Crystal record: Co2Ag2Al3 (Cm)

The starting structure is that of Ag (Fm-3m), with 3/7 of the Ag replaced by Al and 2/7 of the Ag replaced by Co in one ordered arrangement.

PBE: plane-wave DFT (GPAW), gave the structure
SevenNet-l3i5: machine-learned potential, relaxed for itself

Computing times, on virtual CPUs of a shared server
Method | k-points | One run
PBE (GPAW) | 14×14×6 | 6.2 min on 8 CPUs
SCAN (GPAW) | 14×14×6 | 23 min on 8 CPUs
SevenNet-l3i5 | n/a | under 1 s on 1 CPU
One run is the wall time to compute the 7-atom cell from scratch, at fixed geometry with those k-points, plus any analysis of its bands, orbitals and charges, which differs between methods.

The density of states is a broadened average over interpolated bands, and can be 20% or more from the value at the Fermi level itself. The properties listed below are for a state with no moment on Co.

The crystal is monoclinic (Cm). Its primitive cell in fractional coordinates:
a, b, c = 2.851, 5.915, 6.815 Å; α, β, γ = 111.45°, 90°, 103.95°
Al 0.9755 0.951 0.0171
Al 0.1258 0.2515 0.4704
Al 0.7624 0.5247 0.106
Co 0.2924 0.5847 0.8383
Co 0.4469 0.8938 0.2862
Ag 0.562 0.124 0.7581
Ag 0.8351 0.6703 0.5238

Property | Method and value
Formation energy (eV/atom) | PBE gives −0.133, SevenNet-l3i5 gives −0.184
Volume per atom (Å³) | PBE gives 14.76, SevenNet-l3i5 gives 15.11
Bulk modulus (GPa) | SevenNet-l3i5 gives 104
Density of states at E_F (states/eV per atom) | PBE gives 0.50

It has no band gap in PBE, and the states at the Fermi level are mainly Co d.

At 0 K, SevenNet-l3i5 finds no imaginary vibration in a supercell of 14 atoms.